Crystal record: Mg2YPd (Cmcm)

The starting structure is a calculated one from the Open Quantum Materials Database.

r2SCAN: meta-GGA DFT (our DFT code), gave the structure
HSE06: hybrid DFT (our DFT code), at the r2SCAN geometry
PBEsol: plane-wave DFT (our DFT code), relaxed for itself
PET-OMat-S: machine-learned potential, relaxed for itself

Computing times, on virtual CPUs of a shared AMD EPYC server
Method | k-points | One run
r2SCAN (our DFT code) | 9×9×4 | 97 s on 1 CPU
r2SCAN (VASP) | 9×9×4 | not given
PBEsol (our DFT code) | 9×9×4 | 59 s on 1 CPU
mBEEF (VASP) | 9×9×4 | not given
r2SCAN (our DFT code, second run) | 9×9×4 | 47 s on 1 CPU
HSE06 (our DFT code) | 9×9×4 | 42 s on 8 CPUs
PET-OMat-S | n/a | under 1 s on 1 CPU
One run is the wall time to compute the 8-atom cell from scratch, at fixed geometry with those k-points, plus any analysis of its bands, orbitals and charges, which differs between methods.

HSE06 tends to make a metal's bands too wide and its moments too large, so a GGA is often nearer to measurement. The density of states is a broadened average over interpolated bands, and can be 20% or more from the value at the Fermi level itself.

The crystal is orthorhombic, Cmcm (No. 63), with a = 4.187 Å, b = 10.143 Å, c = 8.282 Å. Its sites are Mg 8f (0, 0.6499, 0.054); Y 4c (0, 0.0598, 3/4); Pd 4c (0, 0.2309, 1/4).

Formation energy (eV/atom): r2SCAN gives −0.543, PBEsol gives −0.514, PET-OMat-S gives −0.524
Volume per atom (Å³): r2SCAN gives 21.98, PBEsol gives 21.48, PET-OMat-S gives 22.23
Bulk modulus (GPa): PBEsol gives 65, PET-OMat-S gives 58
Density of states at E_F (states/eV per atom): r2SCAN gives 0.53, HSE06 gives 0.46, PBEsol gives 0.58
Shear modulus (GPa): PBEsol gives 29, PET-OMat-S gives 23
Debye temperature from elasticity (K): PBEsol gives 298, PET-OMat-S gives 265
Highest phonon at Γ (cm⁻¹): PBEsol gives 262, PET-OMat-S gives 248

It has no band gap in r2SCAN. It has none in HSE06 either.

At 0 K, PBEsol finds no imaginary vibration at the zone centre, though PET-OMat-S finds a vibration that is very soft or unstable.